Crystal record: Sn3PO4Br3 (R3)

Sn3PO4Br3 was built from Sn3PO4F3 (R3) by replacing F by Br.

How was it computed?
PBE: plane-wave DFT (GPAW), gave the structure
HSE06@PBE: hybrid DFT (GPAW), at the PBE geometry
SevenNet-l3i5: machine-learned potential, relaxed for itself

Computing times, on virtual CPUs of a shared server
Method | k-points | One run
PBE (GPAW) | 6×6×6 | 4.5 min on 8 CPUs
TPSS (VASP) | 6×6×6 | not given
HSE06@PBE (GPAW) | 3×3×3 | 5.7 min on 6 CPUs
SevenNet-l3i5 | n/a | under 1 s on 1 CPU
One run is the wall time to compute the 11-atom cell from scratch, at fixed geometry with those k-points, plus any analysis of its bands, orbitals and charges, which differs between methods.

The formation energy's elemental references include the Br2 molecule and orthorhombic P. In PBE, the valence edge lies off the points of symmetry and was only roughly located, which at times puts the hole mass 10% or more off.

Where are the atoms?
The crystal is trigonal (R3). Its primitive cell in extended XYZ format, in Å:
11
Lattice="4.2082 7.2888 1.5896 -8.4164 0 1.5896 4.2082 -7.2888 1.5896" pbc="T T T"
O 0 0 1.457
O 0.743 -1.294 4.184
O 0.749 1.29 4.184
O -1.492 0.004 4.184
Br -1.572 3.05 2.365
Br 3.427 -0.163 2.365
Br -1.855 -2.886 2.365
P 0 0 4.629
Sn 1.264 -2.071 2.229
Sn -2.426 -0.059 2.229
Sn 1.162 2.13 2.229

What does the calculation predict?
Property | Method and value
Band gap (eV) | PBE gives 3.18, HSE06@PBE gives 4.05
Formation energy (eV/atom) | PBE gives −1.435, SevenNet-l3i5 gives −1.465
Volume per atom (Å³) | PBE gives 26.59, SevenNet-l3i5 gives 26.40
Harmonic-mean hole mass (m_e) | PBE gives 2.35

In PBE the gap is indirect; the valence edge is mainly Br p and Sn s; the conduction edge is mainly Sn p. Local-orbital vdW-DF-cx in the program SIESTA disagrees on the volume per atom, giving 24.53 Å³.

What is known of its stability?
At 0 K, local-orbital vdW-DF-cx in the program SIESTA finds no imaginary vibration at the zone centre, though SevenNet-l3i5 finds almost no stiffness against one strain.